Relaxed structures: Pb2SnO4

In Pb2SnO4, one Sn atom in 4 was replaced by Al, Ta or Bi. All runs used one cell of 28 atoms, in which the atoms and the lattice relaxed.

Pb2SnO4 (P42/mbc), relaxed in PBE (VASP):
{"group": "P4_2/mbc", "cell": {"a": 8.924, "c": 6.481}, "sites": [["O", "8g", 0.165, 0.335, 0.25], ["O", "8h", 0.0957, 0.6235, 0], ["Pb", "8h", 0.1431, 0.1638, 0], ["Sn", "4d", 0, 0.5, 0.25]]}

Al substituting for Sn in Pb2SnO4 (P42/mbc), 1 in 4, relaxed in PBE (VASP):
{"group": "C222", "cell": {"a": 12.411, "b": 12.477, "c": 6.387}, "sites": [["Al", "2c", 0, 0.5, 0.5], ["O", "4e", 0.1667, 0.5, 0], ["O", "4f", 0.1533, 0.5, 0.5], ["O", "4g", 0, 0.1681, 0], ["O", "4h", 0, 0.1675, 0.5], ["O", "8l", 0.0136, 0.3941, 0.7381], ["O", "8l", 0.1118, 0.0127, 0.2511], ["Pb", "8l", 0.0961, 0.2475, 0.2522], ["Pb", "8l", 0.2336, 0.4019, 0.74], ["Sn", "2a", 0, 0, 0], ["Sn", "2b", 0, 0.5, 0], ["Sn", "2d", 0, 0, 0.5]]}

Ta substituting for Sn in Pb2SnO4 (P42/mbc), 1 in 4, relaxed in PBE (VASP):
{"group": "C222", "cell": {"a": 12.565, "b": 12.657, "c": 6.507}, "sites": [["O", "4e", 0.1649, 0, 0], ["O", "4f", 0.1659, 0, 0.5], ["O", "4g", 0, 0.3405, 0], ["O", "4h", 0, 0.332, 0.5], ["O", "8l", 0.0142, 0.1094, 0.25], ["O", "8l", 0.1075, 0.4898, 0.7677], ["Pb", "8l", 0.0966, 0.2579, 0.7505], ["Pb", "8l", 0.2387, 0.0983, 0.2486], ["Sn", "2a", 0, 0, 0], ["Sn", "2c", 0, 0.5, 0.5], ["Sn", "2d", 0, 0, 0.5], ["Ta", "2b", 0, 0.5, 0]]}

Bi substituting for Sn in Pb2SnO4 (P42/mbc), 1 in 4, spin-polarized, relaxed in PBE (VASP):
{"group": "C222", "cell": {"a": 12.669, "b": 12.757, "c": 6.586}, "sites": [["Bi", "2b", 0, 0.5, 0], ["O", "4e", 0.1642, 0, 0], ["O", "4f", 0.1631, 0, 0.5], ["O", "4g", 0, 0.3241, 0], ["O", "4h", 0, 0.3347, 0.5], ["O", "8l", 0.014, 0.1075, 0.2509], ["O", "8l", 0.1142, 0.4852, 0.7339], ["Pb", "8l", 0.0949, 0.2565, 0.7446], ["Pb", "8l", 0.2364, 0.0954, 0.2528], ["Sn", "2a", 0, 0, 0], ["Sn", "2c", 0, 0.5, 0.5], ["Sn", "2d", 0, 0, 0.5]]}
